Relaxed structures: Ca4PNbS8

In Ca4PNbS8, every Nb atom was replaced by V or Ta. Each began in the structure of Ca4PNbS8, and the atoms and the lattice relaxed within its symmetry.

Ca4PNbS8 (C2/m), unstable to distortion according to a learned potential, relaxed in PBE:
{"group": "C2/m", "cell": {"a": 15.027, "b": 4.75, "c": 9.4, "beta": 107.56}, "sites": [["Ca", "4i", 0.1457, 0.5, 0.8241], ["Ca", "4i", 0.1475, 0.5, 0.3827], ["Nb", "2a", 0, 0, 0], ["P", "2c", 0, 0, 0.5], ["S", "2b", 0, 0.5, 0], ["S", "2d", 0, 0.5, 0.5], ["S", "4i", 0.0511, 0, 0.277], ["S", "4i", 0.1633, 0, 0.0104], ["S", "4i", 0.172, 0, 0.6296]]}
